Relaxed structures: LaY2LuO6

Shear strain was applied to LaY2LuO6 between [001] and [010]. The strain is the decrease of the right angle between them, in hundredths of a radian. Indices refer to the conventional cell of the ordered crystal (Pm). Only the atoms relaxed in the strained cells.

LaY2LuO6 (Pm), +2.25% shear strain between [001] and [010], relaxed in PBEsol:
10
Lattice="-0.0719 -0.0008 -5.8072 0.0412 3.662 0 6.4646 0.0727 0" pbc="T T T"
O 3.393 3.687 -5.755
La 2.183 1.846 -4.474
Y 5.352 3.703 -4.39
O 0.962 0.026 -3.734
O 4.336 1.885 -3.68
O 5.367 3.715 -2.056
O 2.175 1.855 -1.891
Y 0.957 0.032 -1.511
Lu 4.341 1.897 -1.48
O 6.357 1.891 -0.064

LaY2LuO6 (Pm), +4.5% shear strain between [001] and [010], relaxed in PBEsol:
10
Lattice="-0.0719 -0.0016 -5.8072 0.0824 3.662 0 6.4646 0.1455 0" pbc="T T T"
O 3.432 3.712 -5.756
La 2.203 1.861 -4.473
Y 5.393 3.744 -4.39
O 0.961 0.052 -3.735
O 4.355 1.939 -3.68
O 5.41 3.768 -2.056
O 2.196 1.878 -1.891
Y 0.96 0.065 -1.512
Lu 4.363 1.963 -1.481
O 6.374 1.95 -0.063

LaY2LuO6 (Pm), +6.75% shear strain between [001] and [010], relaxed in PBEsol:
10
Lattice="-0.0719 -0.0024 -5.8072 0.1236 3.662 0 6.4646 0.2182 0" pbc="T T T"
O 3.469 3.738 -5.757
La 2.224 1.877 -4.472
Y 5.434 3.786 -4.388
O 0.96 0.078 -3.735
O 4.375 1.994 -3.68
O 5.455 3.82 -2.056
O 2.219 1.902 -1.891
Y 0.964 0.097 -1.514
Lu 4.386 2.029 -1.481
O 6.39 2.009 -0.062
